Relaxed structures: Cd2Zn3O5

In Cd2Zn3O5, every Cd atom was replaced by Mg, Cu or Hg. Each began in the structure of Cd2Zn3O5, and the atoms and the lattice relaxed within its symmetry.

Cd2Zn3O5 (R3m), relaxed in PBE (VASP):
{"group": "R3m", "cell": {"a": 3.39, "c": 42.588}, "sites": [["Cd", "3a", 0, 0, 0.2027], ["Cd", "3a", 0, 0, 0.7947], ["O", "3a", 0, 0, 0.1511], ["O", "3a", 0, 0, 0.3477], ["O", "3a", 0, 0, 0.5589], ["O", "3a", 0, 0, 0.7424], ["O", "3a", 0, 0, 0.9531], ["Zn", "3a", 0, 0, 0.3945], ["Zn", "3a", 0, 0, 0.6051], ["Zn", "3a", 0, 0, 0.9998]]}

Cd2Zn3O5 (R3m), relaxed in LDA (SIESTA):
{"group": "R3m", "cell": {"a": 3.296, "c": 41.583}, "sites": [["Cd", "3a", 0, 0, 0.2056], ["Cd", "3a", 0, 0, 0.7974], ["O", "3a", 0, 0, 0.0468], ["O", "3a", 0, 0, 0.2578], ["O", "3a", 0, 0, 0.4409], ["O", "3a", 0, 0, 0.6523], ["O", "3a", 0, 0, 0.8489], ["Zn", "3a", 0, 0, 0.0001], ["Zn", "3a", 0, 0, 0.3946], ["Zn", "3a", 0, 0, 0.6056]]}

Mg2Zn3O5 (R3m), relaxed in LDA (SIESTA):
{"group": "R3m", "cell": {"a": 3.204, "c": 39.067}, "sites": [["Mg", "3a", 0, 0, 0.1999], ["Mg", "3a", 0, 0, 0.7993], ["O", "3a", 0, 0, 0.0501], ["O", "3a", 0, 0, 0.2502], ["O", "3a", 0, 0, 0.45], ["O", "3a", 0, 0, 0.6503], ["O", "3a", 0, 0, 0.8497], ["Zn", "3a", 0, 0, 0], ["Zn", "3a", 0, 0, 0.4], ["Zn", "3a", 0, 0, 0.6004]]}

Cu2Zn3O5 (R3m), spin-polarized, relaxed in PBE (VASP):
{"group": "R3m", "cell": {"a": 3.252, "c": 39.621}, "sites": [["Cu", "3a", 0, 0, 0.1984], ["Cu", "3a", 0, 0, 0.8], ["O", "3a", 0, 0, 0.0507], ["O", "3a", 0, 0, 0.2493], ["O", "3a", 0, 0, 0.4517], ["O", "3a", 0, 0, 0.6497], ["O", "3a", 0, 0, 0.8503], ["Zn", "3a", 0, 0, 0.4011], ["Zn", "3a", 0, 0, 0.5988], ["Zn", "3a", 0, 0, 0.9999]]}

Cu2Zn3O5 (R3m), spin-polarized, relaxed in LDA (SIESTA) (doubtful):
{"group": "R3m", "cell": {"a": 3.172, "c": 38.503}, "sites": [["Cu", "3a", 0, 0, 0.1982], ["Cu", "3a", 0, 0, 0.8002], ["O", "3a", 0, 0, 0.0507], ["O", "3a", 0, 0, 0.249], ["O", "3a", 0, 0, 0.4521], ["O", "3a", 0, 0, 0.6496], ["O", "3a", 0, 0, 0.8504], ["Zn", "3a", 0, 0, 0.4013], ["Zn", "3a", 0, 0, 0.5986], ["Zn", "3a", 0, 0, 0.9999]]}

Hg2Zn3O5 (R3m), relaxed in LDA (SIESTA):
{"group": "R3m", "cell": {"a": 3.251, "c": 43.232}, "sites": [["Hg", "3a", 0, 0, 0.2016], ["Hg", "3a", 0, 0, 0.7913], ["O", "3a", 0, 0, 0.1522], ["O", "3a", 0, 0, 0.348], ["O", "3a", 0, 0, 0.5625], ["O", "3a", 0, 0, 0.7406], ["O", "3a", 0, 0, 0.955], ["Zn", "3a", 0, 0, 0.3927], ["Zn", "3a", 0, 0, 0.6065], ["Zn", "3a", 0, 0, 0.9996]]}

Cu2Zn3O5 (R3m), held on the lattice of Cd2Zn3O5, spin-polarized, relaxed in PBE (VASP):
{"group": "R3m", "cell": {"a": 3.39, "c": 42.596}, "sites": [["Cu", "3a", 0, 0, 0.2], ["Cu", "3a", 0, 0, 0.8009], ["O", "3a", 0, 0, 0.1502], ["O", "3a", 0, 0, 0.3498], ["O", "3a", 0, 0, 0.5491], ["O", "3a", 0, 0, 0.7499], ["O", "3a", 0, 0, 0.9495], ["Zn", "3a", 0, 0, 0.0002], ["Zn", "3a", 0, 0, 0.4007], ["Zn", "3a", 0, 0, 0.5997]]}

Cu2Zn3O5 (R3m), held on the lattice of Cd2Zn3O5, spin-polarized, relaxed in LDA (SIESTA) (doubtful):
{"group": "R3m", "cell": {"a": 3.295, "c": 41.588}, "sites": [["Cu", "3a", 0, 0, 0.1991], ["Cu", "3a", 0, 0, 0.8002], ["O", "3a", 0, 0, 0.0504], ["O", "3a", 0, 0, 0.2496], ["O", "3a", 0, 0, 0.451], ["O", "3a", 0, 0, 0.6498], ["O", "3a", 0, 0, 0.8499], ["Zn", "3a", 0, 0, 0], ["Zn", "3a", 0, 0, 0.4008], ["Zn", "3a", 0, 0, 0.5993]]}
